Relaxed structures: PNO

In PNO, every P atom was replaced by As or Sb. Each began in the structure of PNO, and the atoms and the lattice relaxed within its symmetry.

PNO (I212121), relaxed in HSE06 (our DFT code):
{"group": "I2_12_12_1", "cell": {"a": 4.491, "b": 4.82, "c": 7.02}, "sites": [["N", "4a", 0.1357, 0, 0.75], ["O", "4b", 0.25, 0.3678, 0.5], ["P", "4c", 0, 0.25, 0.6389]]}

PNO (I212121), relaxed in PBEsol (our DFT code):
{"group": "I2_12_12_1", "cell": {"a": 4.473, "b": 4.799, "c": 7.036}, "sites": [["N", "4a", 0.1445, 0, 0.75], ["O", "4b", 0.25, 0.3762, 0.5], ["P", "4c", 0, 0.25, 0.6391]]}

PNO (I212121), relaxed in LDA (Quantum ESPRESSO):
{"group": "I2_12_12_1", "cell": {"a": 4.406, "b": 4.753, "c": 7.016}, "sites": [["N", "4a", 0.1475, 0, 0.75], ["O", "4b", 0.25, 0.3786, 0.5], ["P", "4c", 0, 0.25, 0.6391]]}

PNO (I212121), relaxed in r2SCAN-L (VASP):
{"group": "I2_12_12_1", "cell": {"a": 4.434, "b": 4.76, "c": 7.016}, "sites": [["N", "4a", 0.1482, 0, 0.75], ["O", "4b", 0.25, 0.3791, 0.5], ["P", "4c", 0, 0.25, 0.6396]]}

AsNO (I212121), relaxed in HSE06 (our DFT code):
{"group": "I2_12_12_1", "cell": {"a": 4.813, "b": 5.116, "c": 7.34}, "sites": [["As", "4c", 0, 0.25, 0.6416], ["N", "4a", 0.1724, 0, 0.75], ["O", "4b", 0.25, 0.3913, 0.5]]}

AsNO (I212121), relaxed in PBEsol (our DFT code):
{"group": "I2_12_12_1", "cell": {"a": 4.837, "b": 5.11, "c": 7.257}, "sites": [["As", "4c", 0, 0.25, 0.6419], ["N", "4a", 0.1828, 0, 0.75], ["O", "4b", 0.25, 0.4027, 0.5]]}

AsNO (I212121), relaxed in LDA (Quantum ESPRESSO):
{"group": "I2_12_12_1", "cell": {"a": 4.784, "b": 5.078, "c": 7.216}, "sites": [["As", "4c", 0, 0.25, 0.6426], ["N", "4a", 0.1921, 0, 0.75], ["O", "4b", 0.25, 0.4104, 0.5]]}

AsNO (I212121), relaxed in r2SCAN-L (VASP):
{"group": "I2_12_12_1", "cell": {"a": 4.812, "b": 5.101, "c": 7.272}, "sites": [["As", "4c", 0, 0.25, 0.6427], ["N", "4a", 0.1888, 0, 0.75], ["O", "4b", 0.25, 0.4061, 0.5]]}

SbNO (I212121), relaxed in HSE06 (our DFT code):
{"group": "I2_12_12_1", "cell": {"a": 5.353, "b": 5.83, "c": 7.9}, "sites": [["N", "4a", 0.1747, 0.5, 0.25], ["O", "4b", 0.25, 0.1197, 0.5], ["Sb", "4c", 0, 0.25, 0.3541]]}

SbNO (I212121), relaxed in PBEsol (our DFT code):
{"group": "I2_12_12_1", "cell": {"a": 5.404, "b": 5.853, "c": 7.578}, "sites": [["N", "4a", 0.1874, 0.5, 0.25], ["O", "4b", 0.25, 0.1047, 0.5], ["Sb", "4c", 0, 0.25, 0.3528]]}

SbNO (I212121), relaxed in LDA (Quantum ESPRESSO) (doubtful: it relaxed to a cell whose proportions differ from the given one's by over 8%):
{"group": "I2_12_12_1", "cell": {"a": 5.351, "b": 5.845, "c": 7.319}, "sites": [["N", "4a", 0.1935, 0.5, 0.25], ["O", "4b", 0.25, 0.0991, 0.5], ["Sb", "4c", 0, 0.25, 0.3505]]}

SbNO (I212121), relaxed in r2SCAN-L (VASP):
{"group": "I2_12_12_1", "cell": {"a": 5.334, "b": 5.859, "c": 7.539}, "sites": [["N", "4a", 0.1954, 0.5, 0.25], ["O", "4b", 0.25, 0.102, 0.5], ["Sb", "4c", 0, 0.25, 0.3507]]}

AsNO (I212121), held on the lattice of PNO, relaxed in HSE06 (our DFT code):
{"group": "I2_12_12_1", "cell": {"a": 4.49, "b": 4.82, "c": 7.02}, "sites": [["As", "4c", 0, 0.25, 0.6429], ["N", "4a", 0.2129, 0, 0.75], ["O", "4b", 0.25, 0.4268, 0.5]]}

AsNO (I212121), held on the lattice of PNO, relaxed in PBEsol (our DFT code):
{"group": "I2_12_12_1", "cell": {"a": 4.473, "b": 4.799, "c": 7.036}, "sites": [["As", "4c", 0, 0.25, 0.6433], ["N", "4a", 0.2234, 0, 0.75], ["O", "4b", 0.25, 0.4369, 0.5]]}

AsNO (I212121), held on the lattice of PNO, relaxed in LDA (Quantum ESPRESSO):
{"group": "I2_12_12_1", "cell": {"a": 4.406, "b": 4.753, "c": 7.016}, "sites": [["As", "4c", 0, 0.25, 0.644], ["N", "4a", 0.2344, 0, 0.75], ["O", "4b", 0.25, 0.4456, 0.5]]}

AsNO (I212121), held on the lattice of PNO, relaxed in r2SCAN-L (VASP):
{"group": "I2_12_12_1", "cell": {"a": 4.435, "b": 4.76, "c": 7.016}, "sites": [["As", "4c", 0, 0.25, 0.6439], ["N", "4a", 0.2312, 0, 0.75], ["O", "4b", 0.25, 0.4428, 0.5]]}
